Trigonal AgCo2 from first principles

This crystal was built from RhCo2 (P-3m1; itself made from Co by substitution) by replacing Rh by Ag.

How was it computed?
We optimised the atoms and lattice with plane-wave PBE in VASP, keeping the symmetry. For comparison we relaxed it with the machine-learned potential PET-OMat-S and r2SCAN (VASP).

Computing times, on virtual CPUs of a shared server
Method | k-points | One run
PBE (VASP) | 16×16×6 | 81 s on 1 CPU
r2SCAN (VASP) | 16×16×6 | 2.8 min on 4 CPUs
PET-OMat-S | n/a | under 1 s on 1 CPU
One run is the wall time to compute the 3-atom cell from scratch, at fixed geometry with those k-points, plus any analysis of its bands, orbitals and charges, which differs between methods.

The density of states is a broadened average over interpolated bands, and can be 20% or more from the value at the Fermi level itself. The Fermi velocity is from interpolated bands, which at times puts it 10 to 20% too low. Bulk AgCo2 was computed with parallel spins. At its relaxed geometry under PBE, the lower of two antiparallel starts ends within 15 meV per magnetic atom, so the true order is left open.

Where are the atoms?
data_AgCo2
_symmetry_space_group_name_H-M 'P-3m1'
_symmetry_Int_Tables_number 164
_cell_length_a 2.658
_cell_length_b 2.658
_cell_length_c 6.533
_cell_angle_alpha 90
_cell_angle_beta 90
_cell_angle_gamma 120
loop_
_atom_site_label
_atom_site_fract_x
_atom_site_fract_y
_atom_site_fract_z
Co1 0.3333 0.6667 0.3586
Ag1 0 0 0

What does the calculation predict?
Property | PBE | PET-OMat-S | r2SCAN
Formation energy (eV/atom) | 0.284 | 0.289 | n/a
Spin moment per atom (μB) | 1.12 | n/a | 1.22
Volume per atom (Å³) | 13.32 | 13.28 | 13.08
Bulk modulus (GPa) | 146 | 142 | n/a
Density of states at E_F (states/eV per atom) | 0.69 | n/a | 0.58
Shear modulus (GPa) | 63 | 57 | n/a
Debye temperature from elasticity (K) | 364 | 346 | n/a
Highest phonon at Γ (cm⁻¹) | 278 | 278 | 260
Mean Fermi velocity (10⁵ m/s) | 4.2 | n/a | 4.7

It has no band gap in PBE, and the states at the Fermi level are mainly Co d.

What is known of its stability?
At 0 K, PBE finds no imaginary vibration at the zone centre. In PBE it is unstable against its elements.